Relaxed structures: ZrN

In ZrN, every N atom was replaced by C, P or As. Each began in the structure of ZrN, and the atoms and the lattice relaxed within its symmetry.

ZrAs (Fm-3m), relaxed in PBEsol (GPAW):
{"group": "Fm-3m", "cell": {"a": 5.402}, "sites": [["As", "4a", 0, 0, 0], ["Zr", "4b", 0, 0, 0.5]]}

ZrC (Fm-3m), held on the lattice of ZrN, relaxed in PBEsol (GPAW):
{"group": "Fm-3m", "cell": {"a": 4.544}, "sites": [["C", "4a", 0, 0, 0], ["Zr", "4b", 0, 0, 0.5]]}
